Relaxed structures: Tl2SnZn2Te4

In Tl2SnZn2Te4, every Zn atom was replaced by Mg, Cd or Hg. Each began in the structure of Tl2SnZn2Te4, and the atoms and the lattice relaxed within its symmetry.

Tl2SnZn2Te4 (C2/m), relaxed in r2SCAN (our DFT code):
{"group": "C2/m", "cell": {"a": 16.579, "b": 4.381, "c": 8.438, "beta": 109.21}, "sites": [["Sn", "2a", 0, 0, 0], ["Te", "4i", 0.0232, 0.5, 0.7487], ["Te", "4i", 0.2041, 0, 0.1805], ["Tl", "4i", 0.122, 0, 0.5547], ["Zn", "4i", 0.1752, 0.5, 0.9802]]}

Tl2SnZn2Te4 (C2/m), relaxed in HISS+SOC (our DFT code):
{"group": "C2/m", "cell": {"a": 16.541, "b": 4.367, "c": 8.386, "beta": 108.77}, "sites": [["Sn", "2a", 0, 0, 0], ["Te", "4i", 0.0239, 0.5, 0.749], ["Te", "4i", 0.2037, 0, 0.1814], ["Tl", "4i", 0.1208, 0, 0.5536], ["Zn", "4i", 0.1752, 0.5, 0.9817]]}

Tl2SnZn2Te4 (C2/m), relaxed in LDA (CP2K):
{"group": "C2/m", "cell": {"a": 16.071, "b": 4.299, "c": 8.146, "beta": 109.44}, "sites": [["Sn", "2a", 0, 0, 0], ["Te", "4i", 0.0215, 0.5, 0.744], ["Te", "4i", 0.2059, 0, 0.1934], ["Tl", "4i", 0.1228, 0, 0.5549], ["Zn", "4i", 0.1772, 0.5, 0.9854]]}

Tl2SnMg2Te4 (C2/m), relaxed in PBEsol (our DFT code):
{"group": "C2/m", "cell": {"a": 16.466, "b": 4.49, "c": 8.231, "beta": 109.32}, "sites": [["Mg", "4i", 0.1711, 0.5, 0.9816], ["Sn", "2a", 0, 0, 0], ["Te", "4i", 0.0092, 0.5, 0.7372], ["Te", "4i", 0.2071, 0, 0.2001], ["Tl", "4i", 0.118, 0, 0.553]]}

Tl2SnMg2Te4 (C2/m), relaxed in HISS+SOC (our DFT code):
{"group": "C2/m", "cell": {"a": 16.878, "b": 4.524, "c": 8.397, "beta": 109.37}, "sites": [["Mg", "4i", 0.1719, 0.5, 0.978], ["Sn", "2a", 0, 0, 0], ["Te", "4i", 0.0128, 0.5, 0.7434], ["Te", "4i", 0.2048, 0, 0.1876], ["Tl", "4i", 0.1155, 0, 0.537]]}

Tl2SnCd2Te4 (C2/m), relaxed in PBEsol (our DFT code):
{"group": "C2/m", "cell": {"a": 16.469, "b": 4.486, "c": 8.242, "beta": 109.83}, "sites": [["Cd", "4i", 0.1739, 0.5, 0.9843], ["Sn", "2a", 0, 0, 0], ["Te", "4i", 0.009, 0.5, 0.7376], ["Te", "4i", 0.2058, 0, 0.2113], ["Tl", "4i", 0.1184, 0, 0.5622]]}

Tl2SnCd2Te4 (C2/m), relaxed in HISS+SOC (our DFT code):
{"group": "C2/m", "cell": {"a": 16.887, "b": 4.538, "c": 8.403, "beta": 109.67}, "sites": [["Cd", "4i", 0.1726, 0.5, 0.981], ["Sn", "2a", 0, 0, 0], ["Te", "4i", 0.0109, 0.5, 0.7425], ["Te", "4i", 0.2045, 0, 0.1993], ["Tl", "4i", 0.1161, 0, 0.5475]]}

Tl2SnHg2Te4 (C2/m), unstable to distortion according to a learned potential, relaxed in PBEsol (our DFT code) (doubtful: two programs disagree under PBEsol):
{"group": "C2/m", "cell": {"a": 16.334, "b": 4.51, "c": 8.179, "beta": 109.79}, "sites": [["Hg", "4i", 0.1738, 0.5, 0.9929], ["Sn", "2a", 0, 0, 0], ["Te", "4i", 0.0094, 0.5, 0.7369], ["Te", "4i", 0.2055, 0, 0.221], ["Tl", "4i", 0.1214, 0, 0.5708]]}

Tl2SnHg2Te4 (C2/m), unstable to distortion according to a learned potential, relaxed in HISS+SOC (our DFT code):
{"group": "C2/m", "cell": {"a": 16.762, "b": 4.536, "c": 8.349, "beta": 109.25}, "sites": [["Hg", "4i", 0.1719, 0.5, 0.9947], ["Sn", "2a", 0, 0, 0], ["Te", "4i", 0.015, 0.5, 0.7436], ["Te", "4i", 0.2042, 0, 0.2085], ["Tl", "4i", 0.1196, 0, 0.5632]]}

Tl2SnHg2Te4 (C2/m), unstable to distortion according to a learned potential, relaxed in LDA (CP2K):
{"group": "C2/m", "cell": {"a": 16.204, "b": 4.47, "c": 8.144, "beta": 110.32}, "sites": [["Hg", "4i", 0.1787, 0.5, 0.9965], ["Sn", "2a", 0, 0, 0], ["Te", "4i", 0.0113, 0.5, 0.74], ["Te", "4i", 0.2058, 0, 0.2288], ["Tl", "4i", 0.1204, 0, 0.5714]]}

Tl2SnCd2Te4 (C2/m), held on the lattice of Tl2SnZn2Te4, relaxed in r2SCAN (our DFT code):
{"group": "C2/m", "cell": {"a": 16.579, "b": 4.381, "c": 8.439, "beta": 109.21}, "sites": [["Cd", "4i", 0.1733, 0.5, 0.9787], ["Sn", "2a", 0, 0, 0], ["Te", "4i", 0.0111, 0.5, 0.739], ["Te", "4i", 0.2044, 0, 0.2078], ["Tl", "4i", 0.1201, 0, 0.5572]]}

Tl2SnCd2Te4 (C2/m), held on the lattice of Tl2SnZn2Te4, relaxed in PBEsol (our DFT code):
{"group": "C2/m", "cell": {"a": 16.2, "b": 4.326, "c": 8.218, "beta": 109.38}, "sites": [["Cd", "4i", 0.1744, 0.5, 0.9815], ["Sn", "2a", 0, 0, 0], ["Te", "4i", 0.009, 0.5, 0.7341], ["Te", "4i", 0.2054, 0, 0.2175], ["Tl", "4i", 0.1208, 0, 0.5626]]}

Tl2SnCd2Te4 (C2/m), held on the lattice of Tl2SnZn2Te4, relaxed in HISS+SOC (our DFT code):
{"group": "C2/m", "cell": {"a": 16.544, "b": 4.367, "c": 8.386, "beta": 108.77}, "sites": [["Cd", "4i", 0.173, 0.5, 0.979], ["Sn", "2a", 0, 0, 0], ["Te", "4i", 0.0118, 0.5, 0.7393], ["Te", "4i", 0.204, 0, 0.206], ["Tl", "4i", 0.1191, 0, 0.553]]}
